Relaxed structures: Be2Cd2ZnHgS6

Shear strain was applied to Be2Cd2ZnHgS6 between [100] and [010]. The strain is the decrease of the right angle between them, in hundredths of a radian. Indices refer to the conventional cell of the ordered crystal (Cm). On the hexagonal axes of the simpler crystal in which Zn and Hg aren't told apart, [010] is of the type <11-20>. Only the atoms relaxed in the strained cells.

Be2Cd2ZnHgS6 (Cm), relaxed in r2SCAN (our DFT code):
{"group": "Cm", "cell": {"a": 20.442, "b": 3.834, "c": 6.673, "beta": 108.99}, "sites": [["Be", "2a", 0.0041, 0.5, 0.5043], ["Be", "2a", 0.0043, 0, 0.0015], ["Cd", "2a", 0.3417, 0.5, 0.1625], ["Cd", "2a", 0.3433, 0, 0.6908], ["Hg", "2a", 0.1651, 0.5, 0.336], ["S", "2a", 0.1101, 0, 0.0939], ["S", "2a", 0.1115, 0.5, 0.6269], ["S", "2a", 0.2764, 0, 0.9444], ["S", "2a", 0.2925, 0.5, 0.4573], ["S", "2a", 0.4724, 0, 0.8076], ["S", "2a", 0.4728, 0.5, 0.3032], ["Zn", "2a", 0.1558, 0, 0.8217]]}

Be2Cd2ZnHgS6 (Cm), relaxed in BEEF-vdW (VASP):
{"group": "Cm", "cell": {"a": 20.707, "b": 3.879, "c": 6.758, "beta": 108.96}, "sites": [["Be", "2a", 0.4956, 0.5, 0.9988], ["Be", "2a", 0.4957, 0, 0.4961], ["Cd", "2a", 0.1563, 0.5, 0.3079], ["Cd", "2a", 0.158, 0, 0.8371], ["Hg", "2a", 0.3346, 0, 0.6644], ["S", "2a", 0.0265, 0, 0.6961], ["S", "2a", 0.0269, 0.5, 0.1917], ["S", "2a", 0.2069, 0, 0.5419], ["S", "2a", 0.2238, 0.5, 0.0554], ["S", "2a", 0.3896, 0, 0.3742], ["S", "2a", 0.3911, 0.5, 0.9076], ["Zn", "2a", 0.3449, 0.5, 0.1787]]}

Be2Cd2ZnHgS6 (Cm), relaxed in r2SCAN+SOC (our DFT code):
{"group": "Cm", "cell": {"a": 20.422, "b": 3.833, "c": 6.668, "beta": 109.0}, "sites": [["Be", "2a", 0.0042, 0.5, 0.5044], ["Be", "2a", 0.0043, 0, 0.0017], ["Cd", "2a", 0.3416, 0.5, 0.1629], ["Cd", "2a", 0.3432, 0, 0.69], ["Hg", "2a", 0.1648, 0.5, 0.3356], ["S", "2a", 0.1103, 0, 0.0946], ["S", "2a", 0.1117, 0.5, 0.6267], ["S", "2a", 0.2766, 0, 0.9446], ["S", "2a", 0.292, 0.5, 0.4568], ["S", "2a", 0.4725, 0, 0.8075], ["S", "2a", 0.4728, 0.5, 0.3033], ["Zn", "2a", 0.156, 0, 0.8219]]}

Be2Cd2ZnHgS6 (Cm), +0.75% shear strain between [100] and [010], relaxed in r2SCAN (our DFT code):
12
Lattice="0.0144 3.834 0 2.1732 0.0081 -6.3101 -10.2286 -1.9552 -0.0032" pbc="T T T"
S -3.598 -0.017 -5.961
Zn -1.399 0 -5.186
S -7.903 -0.036 -5.099
Cd -5.516 -0.021 -4.361
S -0.91 1.916 -3.956
Be 1.019 1.916 -3.182
S -4.979 1.894 -2.887
Hg -2.639 1.921 -2.121
S -8.998 1.877 -1.916
Cd -6.624 1.893 -1.028
S -2.047 -0.001 -0.593
Be -0.085 -0.004 -0.009

Be2Cd2ZnHgS6 (Cm), +0.75% shear strain between [100] and [010], relaxed in PBEsol (our DFT code):
12
Lattice="0.0143 3.8078 0 2.1554 0.0081 -6.2575 -10.138 -1.9419 -0.0007" pbc="T T T"
S -3.576 -0.017 -5.916
S -7.838 -0.036 -5.055
Zn -1.395 0 -5.142
Cd -5.47 -0.019 -4.319
S -0.902 1.903 -3.923
Be 1.024 1.903 -3.154
S -4.93 1.883 -2.861
Hg -2.605 1.905 -2.098
S -8.924 1.864 -1.901
Cd -6.57 1.88 -1.022
S -2.028 -0.002 -0.588
Be -0.069 -0.004 -0.007

Be2Cd2ZnHgS6 (Cm), +0.75% shear strain between [100] and [010], relaxed in BEEF-vdW (VASP):
12
Lattice="0.0146 3.8793 0 2.1996 0.0082 -6.3901 -10.3614 -1.9784 -0.0061" pbc="T T T"
S -3.641 -0.014 -6.039
S -8.018 -0.037 -5.171
Zn -1.406 -0.007 -5.25
Cd -5.596 -0.018 -4.427
S -0.902 1.934 -4
Be 1.026 1.938 -3.22
S -5.054 1.92 -2.931
Hg -2.679 1.943 -2.146
S -9.129 1.899 -1.948
Cd -6.717 1.919 -1.045
S -2.052 -0.002 -0.592
Be -0.088 -0.004 -0.008

Be2Cd2ZnHgS6 (Cm), +1.5% shear strain between [100] and [010], relaxed in r2SCAN (our DFT code):
12
Lattice="0.0288 3.834 0 2.1732 0.0163 -6.3101 -10.2358 -1.9935 -0.0032" pbc="T T T"
S -3.598 -0.033 -5.961
Zn -1.4 -0.001 -5.186
S -7.903 -0.072 -5.099
Cd -5.516 -0.042 -4.361
S -0.903 1.915 -3.956
Be 1.027 1.915 -3.182
S -4.971 1.872 -2.887
Hg -2.631 1.925 -2.121
S -8.991 1.836 -1.916
Cd -6.617 1.87 -1.028
S -2.047 -0.002 -0.593
Be -0.085 -0.008 -0.009

Be2Cd2ZnHgS6 (Cm), +1.5% shear strain between [100] and [010], relaxed in PBEsol (our DFT code):
12
Lattice="0.0286 3.8078 0 2.1554 0.0162 -6.2575 -10.1451 -1.9799 -0.0007" pbc="T T T"
S -3.576 -0.033 -5.916
S -7.838 -0.071 -5.055
Zn -1.395 -0.001 -5.142
Cd -5.47 -0.039 -4.319
S -0.895 1.902 -3.923
Be 1.032 1.903 -3.154
S -4.923 1.862 -2.861
Hg -2.598 1.907 -2.097
S -8.917 1.825 -1.901
Cd -6.563 1.857 -1.022
S -2.028 -0.005 -0.588
Be -0.069 -0.008 -0.007

Be2Cd2ZnHgS6 (Cm), +1.5% shear strain between [100] and [010], relaxed in BEEF-vdW (VASP):
12
Lattice="0.0292 3.8793 0 2.1996 0.0165 -6.3901 -10.3687 -2.0171 -0.0061" pbc="T T T"
S -3.642 -0.032 -6.039
S -8.018 -0.072 -5.171
Zn -1.406 -0.009 -5.25
Cd -5.596 -0.04 -4.426
S -0.895 1.933 -4
Be 1.034 1.938 -3.22
S -5.046 1.896 -2.931
Hg -2.672 1.949 -2.146
S -9.122 1.858 -1.948
Cd -6.71 1.894 -1.045
S -2.052 -0.001 -0.592
Be -0.088 -0.006 -0.008

Be2Cd2ZnHgS6 (Cm), +2.25% shear strain between [100] and [010], relaxed in r2SCAN (our DFT code):
12
Lattice="0.0432 3.834 0 2.1732 0.0244 -6.3101 -10.243 -2.0318 -0.0032" pbc="T T T"
S -3.598 -0.049 -5.962
Zn -1.4 -0.002 -5.186
S -7.903 -0.109 -5.099
Cd -5.516 -0.064 -4.361
S -0.896 1.914 -3.956
Be 1.034 1.914 -3.182
S -4.963 1.849 -2.887
Hg -2.624 1.929 -2.12
S -8.984 1.796 -1.916
Cd -6.609 1.847 -1.029
S -2.047 -0.003 -0.593
Be -0.085 -0.012 -0.009

Be2Cd2ZnHgS6 (Cm), +2.25% shear strain between [100] and [010], relaxed in PBEsol (our DFT code):
12
Lattice="0.0428 3.8078 0 2.1554 0.0243 -6.2575 -10.1522 -2.0179 -0.0007" pbc="T T T"
S -3.576 -0.051 -5.916
S -7.838 -0.106 -5.055
Zn -1.394 -0.001 -5.141
Cd -5.47 -0.058 -4.319
S -0.888 1.901 -3.923
Be 1.039 1.903 -3.154
S -4.916 1.841 -2.861
Hg -2.591 1.908 -2.097
S -8.91 1.786 -1.901
Cd -6.556 1.832 -1.022
S -2.028 -0.007 -0.588
Be -0.069 -0.011 -0.007

Be2Cd2ZnHgS6 (Cm), +2.25% shear strain between [100] and [010], relaxed in BEEF-vdW (VASP):
12
Lattice="0.0438 3.8793 0 2.1996 0.0247 -6.3901 -10.376 -2.0558 -0.0061" pbc="T T T"
S -3.642 -0.049 -6.04
Zn -1.407 -0.011 -5.25
S -8.018 -0.108 -5.171
Cd -5.596 -0.064 -4.426
S -0.887 1.93 -4.001
Be 1.041 1.937 -3.22
S -5.038 1.872 -2.931
Hg -2.664 1.956 -2.146
S -9.114 1.818 -1.947
Cd -6.702 1.87 -1.046
S -2.052 0 -0.591
Be -0.088 -0.009 -0.008

Be2Cd2ZnHgS6 (Cm), +2.25% shear strain between [100] and [010], relaxed in r2SCAN+SOC (our DFT code):
12
Lattice="0.0432 3.8329 0 2.1718 0.0244 -6.3041 -10.2324 -2.0312 -0.0017" pbc="T T T"
S -3.597 -0.05 -5.956
Zn -1.401 -0.001 -5.181
S -7.895 -0.109 -5.092
Cd -5.509 -0.063 -4.351
S -0.898 1.914 -3.951
Be 1.032 1.914 -3.18
S -4.949 1.849 -2.881
Hg -2.615 1.927 -2.116
S -8.975 1.796 -1.914
Cd -6.601 1.846 -1.029
S -2.048 -0.004 -0.597
Be -0.085 -0.012 -0.011
